Crystal record: Cs2RbCo2F9 (P63/mmc)

The starting structure is that of Cs3Fe2F9 (P-62c), with Fe replaced by Co, and the Cs on one of its sites replaced by Rb.

VASP relaxed the atoms and the lattice in PBE+U, with PBE PAW potentials (F, Co, Rb_sv, Cs_sv), a 520 eV cutoff, Gaussian smearing of 0.05 eV, U = 3.32 eV on Co d and 4×4×2 k-points along the computed cell's own vectors. r2SCAN was run once at that geometry, with no U, from the same starting spins. The spins are collinear and spin–orbit coupling is left out, so no moment has an orbital part. An atom's moment is the part within a sphere round it, so the atoms' moments needn't add up to the cell's. In a test, such moments on V to Ni lay typically 0.2 to 0.4 μB from measured ordered moments. In a test, a search of spin orders like the one below ended with antiparallel spins for three in four known antiferromagnets, and with parallel ones for seven in eight ferromagnets.

Computing times, on virtual CPUs of a shared server
Method | k-points | Work | Runs | Total CPU time
PBE+U (VASP) | 4×4×2 | 1 cell of 28 atoms, relaxed | 11 | 8.4 h
r2SCAN (VASP) | 4×4×2 | 1 cell of 28 atoms, fixed geometry | 1 | 1.8 h
A total includes any relaxation, mostly from another method's geometry, and further runs for band edges, spin states, other properties or references, whose cells and meshes can differ.

The PBE+U formation energy is against the pure elements, each relaxed by the same method but with no U on Co. It includes the fitted corrections of Wang et al. (2021) that the Materials Project uses: −0.462 eV for each F and −1.638 eV for each Co. In a test on known compounds, such values lay typically 0.05 eV per atom from measured enthalpies, and over 0.18 in one case of ten. It doesn't show whether the crystal is stable against other compounds.

The crystal is hexagonal, P63/mmc (No. 194), with a = 6.293 Å, c = 15.099 Å. These and the sites are of the conventional cell, and the computed one has 28 atoms.

Element | Site | Position | Spin moment in PBE+U (μB) | Spin moment in r2SCAN (μB)
F | 6h | 0.2758, 0.1379, 1/4 | 0.13 | 0.14
F | 12k | 0.1512, 0.3024, 0.1003 | 0.16 | 0.18
Co | 4e | 0, 0, 0.1573 | 3.23 | 3.19
Rb | 2c | 1/3, 2/3, 1/4 | 0.00 | 0.00
Cs | 4f | 2/3, 1/3, 0.0697 | 0.00 | 0.00

Property | Method and value
Net spin moment of the 28-atom cell | PBE+U gives 16.00 μB, r2SCAN gives 16.01 μB
Formation energy | PBE+U gives −2.644 eV/atom
Volume | PBE+U gives 18.49 Å³ per atom

In PBE+U the state given has parallel spins, and a gap at the computed k-points. Its spins started with sizes of 4 μB on Co. The crystal was first relaxed from a start with parallel spins, and two other patterns of signs were then tried at that geometry. The first state is the one given. The nearest other had antiparallel spins that cancel, and lay within 1 meV per atom of Co of it, above or below. So small a difference leaves the true order open. The same was done from low starting moments on Co, which ended 65 meV per atom higher, with no moment on Co. The relaxation kept the symmetry of the atoms and their starting spins. Any distortions of under 0.02 Å were then averaged out. The crystal started in the space group P-62c and ended in P63/mmc.